Relaxed structures: HfTi3C2

One point defect at a time was put into HfTi3C2: C vacancy (next to 6 Ti); Ti vacancy; Ti-on-Hf antisite. The perfect cell has 36 atoms. Its lattice was held, and the atoms relaxed.

HfTi3C2 (P-3m1), relaxed in r2SCAN:
{"group": "P-3m1", "cell": {"a": 6.228, "c": 5.04}, "sites": [["C", "1a", 0, 0, 0], ["C", "3e", 0, 0.5, 0], ["Hf", "2d", "1/3", "2/3", 0.2617], ["Ti", "6i", 0.1668, 0.3336, 0.774]]}

A neutral C vacancy (next to 6 Ti) in HfTi3C2 (P-3m1), 36-atom cell, relaxed in r2SCAN:
{"group": "R-3", "cell": {"a": 10.787, "c": 15.12}, "sites": [["C", "6c", 0, 0, 0.3334], ["C", "9e", 0, 0.5, 0], ["C", "18f", 0.0003, 0.4998, 0.3332], ["Hf", "18f", 0.0006, 0.3325, 0.0879], ["Ti", "18f", 0.0002, 0.8324, 0.7424], ["Ti", "18f", 0.0005, 0.1724, 0.923], ["Ti", "18f", 0.0005, 0.832, 0.4081]]}

A neutral C vacancy (next to 6 Ti) in HfTi3C2 (P-3m1), 36-atom cell, relaxed in PBEsol:
{"group": "R-3", "cell": {"a": 10.692, "c": 15.015}, "sites": [["C", "6c", 0, 0, 0.3333], ["C", "9e", 0, 0.5, 0], ["C", "18f", 0.0003, 0.5, 0.3332], ["Hf", "18f", 0.0002, 0.3325, 0.0881], ["Ti", "18f", 0.0001, 0.8327, 0.7426], ["Ti", "18f", 0.0002, 0.1714, 0.9232], ["Ti", "18f", 0.0003, 0.8324, 0.4084]]}

A neutral Ti vacancy in HfTi3C2 (P-3m1), 36-atom cell, relaxed in r2SCAN:
35
Lattice="6.228 0 5.0401 -3.114 5.3936 5.0401 -3.114 -5.3936 5.0401" pbc="T T T"
Ti -0.066 -1.781 3.91
Ti -1.575 0.844 3.919
C -1.585 -2.71 5.037
C 1.538 -2.641 5.027
C -1.507 2.655 5.008
C -3.086 5.372 5.043
C -0.083 -0.05 5.122
C 3.21 -0.055 5.111
Ti -3.149 -3.571 6.135
Ti 1.555 -0.836 6.125
Ti 0.059 1.77 6.131
Ti -1.544 4.454 6.135
Ti -1.635 -0.939 6.209
Ti 4.746 -0.939 6.206
Hf -0.001 -3.583 6.335
Hf 3.078 1.763 6.292
Hf -3.111 1.803 6.35
Hf 3.08 -1.806 8.749
Hf -3.054 -1.773 8.774
Hf 0.038 3.615 8.788
Ti 1.591 -4.569 8.943
Ti -4.675 0.892 8.923
Ti -1.562 0.934 8.941
Ti 1.557 0.904 8.937
Ti 3.14 3.568 8.923
Ti -0.038 -1.734 8.97
C 1.512 -2.72 10.038
C -3.115 0.023 10.08
C -0.002 0.033 10.082
C 3.093 -0.01 10.077
C 1.574 2.689 10.074
C -1.552 -2.588 10.166
Ti 1.566 -0.897 11.222
Ti -0.001 1.796 11.219
Ti -1.552 -0.812 11.262

A neutral Ti vacancy in HfTi3C2 (P-3m1), 36-atom cell, relaxed in PBEsol:
35
Lattice="6.173 0 5.0048 -3.0865 5.3459 5.0048 -3.0865 -5.3459 5.0048" pbc="T T T"
Ti -0.054 -1.765 3.882
Ti -1.554 0.845 3.886
C -1.568 -2.683 5.002
C 1.525 -2.627 4.999
C -1.501 2.638 4.978
C -3.064 5.326 5.006
C -0.07 -0.041 5.078
C 3.169 -0.049 5.069
Ti -3.117 -3.549 6.098
Ti 1.539 -0.836 6.091
Ti 0.053 1.76 6.096
Ti -1.532 4.422 6.099
Ti -1.613 -0.923 6.164
Ti 4.699 -0.929 6.162
Hf -0.009 -3.555 6.302
Hf -3.082 1.789 6.308
Hf 3.058 1.75 6.257
Hf -3.031 -1.767 8.707
Hf 3.059 -1.789 8.685
Hf 0.025 3.585 8.719
Ti 1.572 -4.519 8.878
Ti -0.033 -1.727 8.901
Ti -4.634 0.884 8.861
Ti -1.548 0.921 8.878
Ti 1.541 0.895 8.872
Ti 3.109 3.54 8.86
C 1.506 -2.692 9.972
C -3.086 0.017 10.008
C 0 0.029 10.011
C 3.068 -0.008 10.005
C 1.555 2.666 10.002
C -1.537 -2.577 10.088
Ti 1.55 -0.893 11.143
Ti -0.003 1.782 11.141
Ti -1.534 -0.809 11.181

A neutral Ti-on-Hf antisite in HfTi3C2 (P-3m1), 36-atom cell, relaxed in r2SCAN:
{"group": "R3", "cell": {"a": 10.787, "c": 15.12}, "sites": [["C", "9b", 0.0001, 0.3328, 0.9999], ["C", "9b", 0.0002, 0.8361, 0.3319], ["C", "9b", 0.0004, 0.8334, 0.0005], ["C", "9b", 0.1668, 0.6673, 0.3327], ["Hf", "3a", 0, 0, 0.5792], ["Hf", "3a", 0, 0, 0.9134], ["Hf", "9b", 0.001, 0.6687, 0.4197], ["Ti", "3a", 0, 0, 0.2546], ["Ti", "9b", 0.0005, 0.1671, 0.7416], ["Ti", "9b", 0.002, 0.5005, 0.9241], ["Ti", "9b", 0.1661, 0.0001, 0.0762], ["Ti", "9b", 0.1665, 0.4995, 0.0752], ["Ti", "9b", 0.1666, 0.8328, 0.5912], ["Ti", "9b", 0.1672, 0.8324, 0.9245]]}

A neutral Ti-on-Hf antisite in HfTi3C2 (P-3m1), 36-atom cell, relaxed in PBEsol:
{"group": "R3", "cell": {"a": 10.692, "c": 15.015}, "sites": [["C", "9b", 0.0001, 0.3327, 0.6667], ["C", "9b", 0.0002, 0.8361, 0.9986], ["C", "9b", 0.0005, 0.8334, 0.6671], ["C", "9b", 0.1668, 0.6674, 0.9993], ["Hf", "3a", 0, 0, 0.2456], ["Hf", "3a", 0, 0, 0.5798], ["Hf", "9b", 0.001, 0.6688, 0.0866], ["Ti", "3a", 0, 0, 0.9213], ["Ti", "9b", 0.0006, 0.1673, 0.4083], ["Ti", "9b", 0.002, 0.5002, 0.5907], ["Ti", "9b", 0.1662, 0.0002, 0.743], ["Ti", "9b", 0.1663, 0.4993, 0.742], ["Ti", "9b", 0.1668, 0.8329, 0.2577], ["Ti", "9b", 0.1674, 0.3348, 0.591]]}
